Computed properties of Hf3ZrRu4 (C2/m)

This crystal was built from Hf3ZrRu4 (Pmmm) by rearranging the Zr and Hf atoms into a pattern of space group C2/m.

How was it computed?
We optimised the atoms and lattice with plane-wave r2SCAN in our DFT code, keeping the symmetry. We then ran the hybrid HSE06 (our DFT code) on the result. For comparison we relaxed it with PBEsol (our DFT code).

Computing times, on virtual CPUs of a shared AMD EPYC server
Method | k-points | One run
r2SCAN (our DFT code) | 6×6×6 | 3.3 min on 2 CPUs
r2SCAN (VASP) | 6×6×6 | not given
PBEsol (our DFT code) | 6×6×6 | 1.9 min on 2 CPUs
HISS (our DFT code) | 6×6×6 | 2.4 min on 16 CPUs
HSE06 (our DFT code) | 6×6×6 | 1.8 min on 16 CPUs
One run is the wall time to compute the 16-atom cell from scratch, at fixed geometry with those k-points, plus any analysis of its bands, orbitals and charges, which differs between methods.

HSE06 tends to make a metal's bands too wide and its moments too large, so a GGA is often nearer to measurement. The density of states is a broadened average over interpolated bands, and can be 20% or more from the value at the Fermi level itself. The k-mesh alone can make changes of about 3% in the density of states, so its trend here is hardly resolved.

Where are the atoms?
data_Hf3ZrRu4
_symmetry_space_group_name_H-M 'C2/m'
_symmetry_Int_Tables_number 12
_cell_length_a 9.157
_cell_length_b 6.471
_cell_length_c 10.236
_cell_angle_alpha 90
_cell_angle_beta 116.57
_cell_angle_gamma 90
loop_
_atom_site_label
_atom_site_fract_x
_atom_site_fract_y
_atom_site_fract_z
Zr1 0.5628 0 0.3745
Hf1 0.0617 0 0.3745
Ru1 0.4371 0.2505 0.1242
Ru2 0.3121 0.2506 0.3742
Hf2 0.1867 0 0.1245
Hf3 0.6877 0 0.1244

What is known of its stability?
At 0 K, PBEsol finds no imaginary vibration at the zone centre.

What does the calculation predict?
Property | Method and value
Formation energy (eV/atom) | r2SCAN gives −0.831, PBEsol gives −0.732
Volume per atom (Å³) | r2SCAN gives 16.95, PBEsol gives 16.60
Density of states within 0.4 eV of E_F (states/eV per atom) | r2SCAN gives 0.25, HSE06 gives 0.16, PBEsol gives 0.30

It has no band gap in r2SCAN, and the states at the Fermi level are mainly Ru d and Hf d. It has none in HISS or HSE06 either.